Relaxed structures: ZrSe2

Biaxial strain was applied to ZrSe2 in the (0001) plane. Positive strain is tensile. The atoms and the rest of the lattice relaxed, so that the only stress is the imposed one.

ZrSe2 (R-3m), relaxed in optB88-vdW (VASP):
{"group": "R-3m", "cell": {"a": 3.798, "c": 19.113}, "sites": [["Se", "6c", 0, 0, 0.2503], ["Zr", "3a", 0, 0, 0]]}

ZrSe2 (R-3m), relaxed in BEEF-vdW (VASP):
{"group": "R-3m", "cell": {"a": 3.816, "c": 20.346}, "sites": [["Se", "6c", 0, 0, 0.2554], ["Zr", "3a", 0, 0, 0]]}

ZrSe2 (R-3m), -1.5% biaxial strain in the (0001) plane, relaxed in HSE06+D3 (VASP):
{"group": "R-3m", "cell": {"a": 3.72, "c": 19.59}, "sites": [["Se", "6c", 0, 0, 0.2522], ["Zr", "3a", 0, 0, 0]]}

ZrSe2 (R-3m), -1.5% biaxial strain in the (0001) plane, relaxed in rev-vdW-DF2 (Quantum ESPRESSO):
{"group": "R-3m", "cell": {"a": 3.716, "c": 19.19}, "sites": [["Se", "6c", 0, 0, 0.2492], ["Zr", "3a", 0, 0, 0]]}

ZrSe2 (R-3m), -1.5% biaxial strain in the (0001) plane, relaxed in r2SCAN+D3(BJ) (VASP):
{"group": "R-3m", "cell": {"a": 3.732, "c": 19.128}, "sites": [["Se", "6c", 0, 0, 0.2502], ["Zr", "3a", 0, 0, 0]]}

ZrSe2 (R-3m), -1.5% biaxial strain in the (0001) plane, relaxed in optB88-vdW (VASP):
{"group": "R-3m", "cell": {"a": 3.741, "c": 19.275}, "sites": [["Se", "6c", 0, 0, 0.2496], ["Zr", "3a", 0, 0, 0]]}

ZrSe2 (R-3m), -1.5% biaxial strain in the (0001) plane, relaxed in BEEF-vdW (VASP):
{"group": "R-3m", "cell": {"a": 3.758, "c": 20.494}, "sites": [["Se", "6c", 0, 0, 0.2547], ["Zr", "3a", 0, 0, 0]]}

ZrSe2 (R-3m), -1.5% biaxial strain in the (0001) plane, relaxed in LDA (SIESTA):
{"group": "R-3m", "cell": {"a": 3.669, "c": 18.659}, "sites": [["Se", "6c", 0, 0, 0.2472], ["Zr", "3a", 0, 0, 0]]}

ZrSe2 (R-3m), -0.75% biaxial strain in the (0001) plane, relaxed in HSE06+D3 (VASP):
{"group": "R-3m", "cell": {"a": 3.748, "c": 19.526}, "sites": [["Se", "6c", 0, 0, 0.2526], ["Zr", "3a", 0, 0, 0]]}

ZrSe2 (R-3m), -0.75% biaxial strain in the (0001) plane, relaxed in rev-vdW-DF2 (Quantum ESPRESSO):
{"group": "R-3m", "cell": {"a": 3.744, "c": 19.132}, "sites": [["Se", "6c", 0, 0, 0.2497], ["Zr", "3a", 0, 0, 0]]}

ZrSe2 (R-3m), -0.75% biaxial strain in the (0001) plane, relaxed in r2SCAN+D3(BJ) (VASP):
{"group": "R-3m", "cell": {"a": 3.761, "c": 19.054}, "sites": [["Se", "6c", 0, 0, 0.2505], ["Zr", "3a", 0, 0, 0]]}

ZrSe2 (R-3m), -0.75% biaxial strain in the (0001) plane, relaxed in optB88-vdW (VASP):
{"group": "R-3m", "cell": {"a": 3.77, "c": 19.195}, "sites": [["Se", "6c", 0, 0, 0.2499], ["Zr", "3a", 0, 0, 0]]}

ZrSe2 (R-3m), -0.75% biaxial strain in the (0001) plane, relaxed in BEEF-vdW (VASP):
{"group": "R-3m", "cell": {"a": 3.787, "c": 20.421}, "sites": [["Se", "6c", 0, 0, 0.255], ["Zr", "3a", 0, 0, 0]]}

ZrSe2 (R-3m), -0.75% biaxial strain in the (0001) plane, relaxed in LDA (SIESTA):
{"group": "R-3m", "cell": {"a": 3.697, "c": 18.579}, "sites": [["Se", "6c", 0, 0, 0.2476], ["Zr", "3a", 0, 0, 0]]}

ZrSe2 (R-3m), +0.75% biaxial strain in the (0001) plane, relaxed in HSE06+D3 (VASP):
{"group": "R-3m", "cell": {"a": 3.805, "c": 19.39}, "sites": [["Se", "6c", 0, 0, 0.2533], ["Zr", "3a", 0, 0, 0]]}

ZrSe2 (R-3m), +0.75% biaxial strain in the (0001) plane, relaxed in rev-vdW-DF2 (Quantum ESPRESSO):
{"group": "R-3m", "cell": {"a": 3.801, "c": 18.975}, "sites": [["Se", "6c", 0, 0, 0.2503], ["Zr", "3a", 0, 0, 0]]}

ZrSe2 (R-3m), +0.75% biaxial strain in the (0001) plane, relaxed in r2SCAN+D3(BJ) (VASP):
{"group": "R-3m", "cell": {"a": 3.818, "c": 18.899}, "sites": [["Se", "6c", 0, 0, 0.2512], ["Zr", "3a", 0, 0, 0]]}

ZrSe2 (R-3m), +0.75% biaxial strain in the (0001) plane, relaxed in optB88-vdW (VASP):
{"group": "R-3m", "cell": {"a": 3.827, "c": 19.029}, "sites": [["Se", "6c", 0, 0, 0.2506], ["Zr", "3a", 0, 0, 0]]}

ZrSe2 (R-3m), +0.75% biaxial strain in the (0001) plane, relaxed in BEEF-vdW (VASP):
{"group": "R-3m", "cell": {"a": 3.844, "c": 20.268}, "sites": [["Se", "6c", 0, 0, 0.2557], ["Zr", "3a", 0, 0, 0]]}

ZrSe2 (R-3m), +0.75% biaxial strain in the (0001) plane, relaxed in LDA (SIESTA):
{"group": "R-3m", "cell": {"a": 3.753, "c": 18.429}, "sites": [["Se", "6c", 0, 0, 0.2485], ["Zr", "3a", 0, 0, 0]]}

ZrSe2 (R-3m), +1.5% biaxial strain in the (0001) plane, relaxed in HSE06+D3 (VASP):
{"group": "R-3m", "cell": {"a": 3.833, "c": 19.318}, "sites": [["Se", "6c", 0, 0, 0.2537], ["Zr", "3a", 0, 0, 0]]}

ZrSe2 (R-3m), +1.5% biaxial strain in the (0001) plane, relaxed in rev-vdW-DF2 (Quantum ESPRESSO):
{"group": "R-3m", "cell": {"a": 3.829, "c": 18.889}, "sites": [["Se", "6c", 0, 0, 0.2506], ["Zr", "3a", 0, 0, 0]]}

ZrSe2 (R-3m), +1.5% biaxial strain in the (0001) plane, relaxed in r2SCAN+D3(BJ) (VASP):
{"group": "R-3m", "cell": {"a": 3.846, "c": 18.818}, "sites": [["Se", "6c", 0, 0, 0.2515], ["Zr", "3a", 0, 0, 0]]}

ZrSe2 (R-3m), +1.5% biaxial strain in the (0001) plane, relaxed in optB88-vdW (VASP):
{"group": "R-3m", "cell": {"a": 3.855, "c": 18.943}, "sites": [["Se", "6c", 0, 0, 0.2509], ["Zr", "3a", 0, 0, 0]]}

ZrSe2 (R-3m), +1.5% biaxial strain in the (0001) plane, relaxed in BEEF-vdW (VASP):
{"group": "R-3m", "cell": {"a": 3.873, "c": 20.191}, "sites": [["Se", "6c", 0, 0, 0.256], ["Zr", "3a", 0, 0, 0]]}

ZrSe2 (R-3m), +1.5% biaxial strain in the (0001) plane, relaxed in LDA (SIESTA):
{"group": "R-3m", "cell": {"a": 3.781, "c": 18.337}, "sites": [["Se", "6c", 0, 0, 0.2488], ["Zr", "3a", 0, 0, 0]]}

ZrSe2 (R-3m), +1.5% biaxial strain in the (0001) plane, other dimensions held, relaxed in HSE06+D3 (VASP):
{"group": "R-3m", "cell": {"a": 3.833, "c": 19.464}, "sites": [["Se", "6c", 0, 0, 0.2542], ["Zr", "3a", 0, 0, 0]]}

ZrSe2 (R-3m), +1.5% biaxial strain in the (0001) plane, other dimensions held, relaxed in rev-vdW-DF2 (Quantum ESPRESSO):
{"group": "R-3m", "cell": {"a": 3.829, "c": 19.055}, "sites": [["Se", "6c", 0, 0, 0.2513], ["Zr", "3a", 0, 0, 0]]}

ZrSe2 (R-3m), +1.5% biaxial strain in the (0001) plane, other dimensions held, relaxed in r2SCAN+D3(BJ) (VASP):
{"group": "R-3m", "cell": {"a": 3.846, "c": 18.978}, "sites": [["Se", "6c", 0, 0, 0.2521], ["Zr", "3a", 0, 0, 0]]}

ZrSe2 (R-3m), +1.5% biaxial strain in the (0001) plane, other dimensions held, relaxed in optB88-vdW (VASP):
{"group": "R-3m", "cell": {"a": 3.855, "c": 19.112}, "sites": [["Se", "6c", 0, 0, 0.2515], ["Zr", "3a", 0, 0, 0]]}

ZrSe2 (R-3m), +1.5% biaxial strain in the (0001) plane, other dimensions held, relaxed in BEEF-vdW (VASP):
{"group": "R-3m", "cell": {"a": 3.873, "c": 20.347}, "sites": [["Se", "6c", 0, 0, 0.2566], ["Zr", "3a", 0, 0, 0]]}

ZrSe2 (R-3m), +1.5% biaxial strain in the (0001) plane, other dimensions held, relaxed in LDA (SIESTA):
{"group": "R-3m", "cell": {"a": 3.781, "c": 18.509}, "sites": [["Se", "6c", 0, 0, 0.2494], ["Zr", "3a", 0, 0, 0]]}
